Relaxed structures: Y3ZrRh4

Superlattices of Y3ZrRh4 and Y3ZrIr4 were built with (001) interfaces. Each has n planes of Rh and then n of Ir, and n was varied. Each stands free: its atoms and lattice relaxed, so the two kinds of layer share one in-plane lattice. The two pure crystals are given unstrained, in the same structure.

Y3ZrIr2Rh2 (P4mm), 2 + 2 superlattice, relaxed in PBEsol (Quantum ESPRESSO):
{"group": "P4mm", "cell": {"a": 3.315, "c": 13.769}, "sites": [["Ir", "1b", 0.5, 0.5, 0.1271], ["Ir", "1b", 0.5, 0.5, 0.3907], ["Rh", "1b", 0.5, 0.5, 0.6113], ["Rh", "1b", 0.5, 0.5, 0.8708], ["Y", "1a", 0, 0, 0.2523], ["Y", "1a", 0, 0, 0.748], ["Y", "1a", 0, 0, 0.9998], ["Zr", "1a", 0, 0, 0.5]]}

Y3ZrIr2Rh2 (P4/mmm), 4 + 4 superlattice, relaxed in PBEsol (Quantum ESPRESSO):
{"group": "P4/mmm", "cell": {"a": 3.296, "c": 27.838}, "sites": [["Ir", "2h", 0.5, 0.5, 0.0556], ["Ir", "2h", 0.5, 0.5, 0.1873], ["Rh", "2h", 0.5, 0.5, 0.3153], ["Rh", "2h", 0.5, 0.5, 0.4453], ["Y", "2g", 0, 0, 0.1249], ["Y", "2g", 0, 0, 0.2508], ["Y", "2g", 0, 0, 0.3764], ["Zr", "1a", 0, 0, 0], ["Zr", "1b", 0, 0, 0.5]]}

Y3ZrIr4 (P4/mmm), relaxed in PBEsol (Quantum ESPRESSO):
{"group": "P4/mmm", "cell": {"a": 3.29, "c": 14.004}, "sites": [["Ir", "2h", 0.5, 0.5, 0.1281], ["Ir", "2h", 0.5, 0.5, 0.3899], ["Y", "1a", 0, 0, 0], ["Y", "2g", 0, 0, 0.2517], ["Zr", "1b", 0, 0, 0.5]]}
